Relaxed structures: Ge3N4

Biaxial strain was applied to Ge3N4 in the (0001) plane. Positive strain is tensile. The atoms and the rest of the lattice relaxed, so that the only stress is the imposed one.

Ge3N4 (P63/m), -1.2% biaxial strain in the (0001) plane, relaxed in PBEsol (GPAW):
{"group": "P6_3/m", "cell": {"a": 7.997, "c": 3.117}, "sites": [["Ge", "6h", 0.1658, 0.4061, 0.75], ["N", "2d", "1/3", "2/3", 0.75], ["N", "6h", 0.0238, 0.3296, 0.25]]}

Ge3N4 (P63/m), +1.2% biaxial strain in the (0001) plane, relaxed in PBEsol (GPAW):
{"group": "P6_3/m", "cell": {"a": 8.191, "c": 3.081}, "sites": [["Ge", "6h", 0.1713, 0.4073, 0.75], ["N", "2d", "1/3", "2/3", 0.75], ["N", "6h", 0.026, 0.3311, 0.25]]}

Ge3N4 (P63/m), +2.4% biaxial strain in the (0001) plane, relaxed in PBEsol (GPAW):
{"group": "P6_3/m", "cell": {"a": 8.288, "c": 3.066}, "sites": [["Ge", "6h", 0.1736, 0.4078, 0.75], ["N", "2d", "1/3", "2/3", 0.75], ["N", "6h", 0.027, 0.3316, 0.25]]}

Ge3N4 (P63/m), +2.4% biaxial strain in the (0001) plane, other dimensions held, relaxed in PBEsol (GPAW):
{"group": "P6_3/m", "cell": {"a": 8.288, "c": 3.098}, "sites": [["Ge", "6h", 0.1739, 0.4073, 0.75], ["N", "2d", "1/3", "2/3", 0.75], ["N", "6h", 0.0283, 0.3317, 0.25]]}
